Relaxed structures: Bi3SbSeTe5

In Bi3SbSeTe5, every Sb atom was replaced by As or In. Each began in the structure of Bi3SbSeTe5, and the atoms and the lattice relaxed within its symmetry.

Bi3SbSeTe5 (Cm), relaxed in r2SCAN (VASP):
{"group": "Cm", "cell": {"a": 21.347, "b": 4.348, "c": 7.538, "beta": 96.77}, "sites": [["Bi", "2a", 0.0952, 0, 0.6991], ["Bi", "2a", 0.4006, 0.5, 0.2954], ["Bi", "2a", 0.4032, 0, 0.8062], ["Sb", "2a", 0.0967, 0.5, 0.1964], ["Se", "2a", 0.3322, 0, 0.1094], ["Te", "2a", 0.0012, 0, 0.0025], ["Te", "2a", 0.1757, 0, 0.3823], ["Te", "2a", 0.1768, 0.5, 0.9021], ["Te", "2a", 0.3204, 0.5, 0.6086], ["Te", "2a", 0.498, 0, 0.498]]}

Bi3SbSeTe5 (Cm), relaxed in PBEsol (CP2K):
{"group": "Cm", "cell": {"a": 20.268, "b": 4.349, "c": 7.539, "beta": 97.14}, "sites": [["Bi", "2a", 0.1006, 0, 0.7008], ["Bi", "2a", 0.3962, 0.5, 0.2925], ["Bi", "2a", 0.3989, 0, 0.8056], ["Sb", "2a", 0.1007, 0.5, 0.1992], ["Se", "2a", 0.3213, 0, 0.1052], ["Te", "2a", 0.0011, 0, 0.0029], ["Te", "2a", 0.1861, 0, 0.3857], ["Te", "2a", 0.1877, 0.5, 0.9061], ["Te", "2a", 0.31, 0.5, 0.6049], ["Te", "2a", 0.4974, 0, 0.497]]}

Bi3AsSeTe5 (Cm), relaxed in LDA (GPAW):
{"group": "Cm", "cell": {"a": 19.474, "b": 4.223, "c": 7.341, "beta": 97.25}, "sites": [["As", "2a", 0.1045, 0.5, 0.1966], ["Bi", "2a", 0.1003, 0, 0.7016], ["Bi", "2a", 0.3941, 0.5, 0.2917], ["Bi", "2a", 0.4015, 0, 0.8057], ["Se", "2a", 0.3175, 0, 0.1002], ["Te", "2a", 0.0062, 0, 0.0158], ["Te", "2a", 0.1828, 0, 0.3708], ["Te", "2a", 0.1875, 0.5, 0.9215], ["Te", "2a", 0.3062, 0.5, 0.6073], ["Te", "2a", 0.4993, 0, 0.4888]]}

Bi3AsSeTe5 (Cm), relaxed in PBEsol (CP2K):
{"group": "Cm", "cell": {"a": 19.952, "b": 4.29, "c": 7.462, "beta": 97.22}, "sites": [["As", "2a", 0.1043, 0.5, 0.1963], ["Bi", "2a", 0.0992, 0, 0.7016], ["Bi", "2a", 0.3941, 0.5, 0.2918], ["Bi", "2a", 0.4025, 0, 0.8058], ["Se", "2a", 0.3189, 0, 0.0997], ["Te", "2a", 0.0064, 0, 0.0167], ["Te", "2a", 0.1816, 0, 0.3705], ["Te", "2a", 0.1863, 0.5, 0.9213], ["Te", "2a", 0.3074, 0.5, 0.6082], ["Te", "2a", 0.4993, 0, 0.4881]]}

Bi3InSeTe5 (Cm), relaxed in LDA (GPAW):
{"group": "Cm", "cell": {"a": 19.612, "b": 4.276, "c": 7.383, "beta": 97.79}, "sites": [["Bi", "2a", 0.1042, 0, 0.7029], ["Bi", "2a", 0.3968, 0.5, 0.2918], ["Bi", "2a", 0.397, 0, 0.8034], ["In", "2a", 0.1, 0.5, 0.2011], ["Se", "2a", 0.319, 0, 0.1008], ["Te", "2a", 0.0047, 0, 0.0115], ["Te", "2a", 0.1821, 0, 0.3826], ["Te", "2a", 0.1887, 0.5, 0.9113], ["Te", "2a", 0.3082, 0.5, 0.6026], ["Te", "2a", 0.4994, 0, 0.492]]}

Bi3InSeTe5 (Cm), relaxed in PBEsol (CP2K):
{"group": "Cm", "cell": {"a": 20.147, "b": 4.347, "c": 7.505, "beta": 97.8}, "sites": [["Bi", "2a", 0.1015, 0.5, 0.1966], ["Bi", "2a", 0.1031, 0, 0.708], ["Bi", "2a", 0.3977, 0.5, 0.2976], ["In", "2a", 0.3993, 0, 0.8003], ["Se", "2a", 0.1791, 0.5, 0.8992], ["Te", "2a", 0.0009, 0.5, 0.508], ["Te", "2a", 0.1906, 0, 0.3963], ["Te", "2a", 0.3129, 0, 0.0906], ["Te", "2a", 0.3194, 0.5, 0.6162], ["Te", "2a", 0.4956, 0.5, 0.9872]]}

Bi3AsSeTe5 (Cm), held on the lattice of Bi3SbSeTe5, relaxed in r2SCAN (VASP):
{"group": "Cm", "cell": {"a": 21.349, "b": 4.347, "c": 7.539, "beta": 96.77}, "sites": [["As", "2a", 0.1016, 0.5, 0.1876], ["Bi", "2a", 0.0904, 0, 0.6991], ["Bi", "2a", 0.3988, 0.5, 0.2968], ["Bi", "2a", 0.4084, 0, 0.808], ["Se", "2a", 0.3328, 0, 0.1096], ["Te", "2a", 0.005, 0, 0.0113], ["Te", "2a", 0.1691, 0, 0.3626], ["Te", "2a", 0.173, 0.5, 0.9144], ["Te", "2a", 0.3221, 0.5, 0.6142], ["Te", "2a", 0.4986, 0, 0.4964]]}

Bi3AsSeTe5 (Cm), held on the lattice of Bi3SbSeTe5, relaxed in LDA (GPAW):
{"group": "Cm", "cell": {"a": 19.742, "b": 4.277, "c": 7.415, "beta": 97.2}, "sites": [["As", "2a", 0.1035, 0.5, 0.195], ["Bi", "2a", 0.099, 0, 0.701], ["Bi", "2a", 0.3954, 0.5, 0.2926], ["Bi", "2a", 0.402, 0, 0.8062], ["Se", "2a", 0.3208, 0, 0.1025], ["Te", "2a", 0.006, 0, 0.0147], ["Te", "2a", 0.1801, 0, 0.3685], ["Te", "2a", 0.1847, 0.5, 0.9206], ["Te", "2a", 0.3091, 0.5, 0.6086], ["Te", "2a", 0.4994, 0, 0.4904]]}

Bi3AsSeTe5 (Cm), held on the lattice of Bi3SbSeTe5, relaxed in PBEsol (CP2K):
{"group": "Cm", "cell": {"a": 20.268, "b": 4.349, "c": 7.538, "beta": 97.14}, "sites": [["As", "2a", 0.1025, 0.5, 0.1944], ["Bi", "2a", 0.0976, 0, 0.7008], ["Bi", "2a", 0.396, 0.5, 0.2931], ["Bi", "2a", 0.4034, 0, 0.8066], ["Se", "2a", 0.323, 0, 0.1025], ["Te", "2a", 0.0062, 0, 0.0155], ["Te", "2a", 0.178, 0, 0.3673], ["Te", "2a", 0.1827, 0.5, 0.9202], ["Te", "2a", 0.311, 0.5, 0.61], ["Te", "2a", 0.4996, 0, 0.4896]]}
